Trigonal K3Au3As2 from first principles

The starting structure is a calculated one, made by putting other elements into a structure from the Materials Project or the Crystallography Open Database and relaxing it with the learned potential PET-OMat.

We optimised the atoms and lattice with plane-wave HSE06 in VASP, keeping the symmetry. For comparison we relaxed it with r2SCAN (VASP), the machine-learned potential PET-OMat-S and LAK (VASP).

Computing times, on virtual CPUs of a shared AMD EPYC server
Method | k-points | One run
HSE06 (VASP) | 2×2×2 | 5.9 min on 2 CPUs
r2SCAN (VASP) | 5×5×5 | 3.8 min on 2 CPUs
LAK (VASP) | 5×5×5 | 4 min on 4 CPUs
sX-LDA (VASP) | 3×3×3 | 11 min on 12 CPUs
PET-OMat-S | n/a | under 1 s on 1 CPU
One run is the wall time to compute the 8-atom cell from scratch, at fixed geometry with those k-points, plus any analysis of its bands, orbitals and charges, which differs between methods. Semilocal runs correct the energies, forces and stresses of HSE06 (VASP) and sX-LDA (VASP) for a coarse k-mesh, and a single run's time leaves them out.

The HSE06 k-mesh is coarse, which can put its gap about 0.1 eV off.

Band gap (eV): HSE06 gives 1.71, r2SCAN gives 1.32, LAK gives 1.45
Formation energy (eV/atom): HSE06 gives −0.541, r2SCAN gives −0.585, PET-OMat-S gives −0.504, LAK gives −0.635
Volume per atom (Å³): HSE06 gives 28.48, r2SCAN gives 27.72, PET-OMat-S gives 29.25, LAK gives 29.62
Bulk modulus (GPa): HSE06 gives 23, r2SCAN gives 26, PET-OMat-S gives 19
Harmonic-mean electron mass (m_e): r2SCAN gives 0.269
Harmonic-mean hole mass (m_e): LAK gives 0.58
Shear modulus (GPa): HSE06 gives 9, r2SCAN gives 10, PET-OMat-S gives 5

In HSE06 the conduction edge is mainly Au p and As p. Local-orbital PBEsol+D3 in the program SIESTA disagrees on the harmonic-mean hole mass, giving 0.24 m_e. PBEsol in the program VASP disagrees on the harmonic-mean hole mass, giving 0.35 m_e.

At 0 K, PBEsol in the program VASP finds no imaginary vibration at the zone centre.

Trigonal, R-3m (No. 166, hexagonal axes), with a = 6.224 Å, c = 20.373 Å
K 3a (0, 0, 0), 6c (0, 0, 0.4134)
As 6c (0, 0, 0.2523)
Au 9d (0, 1/2, 1/2)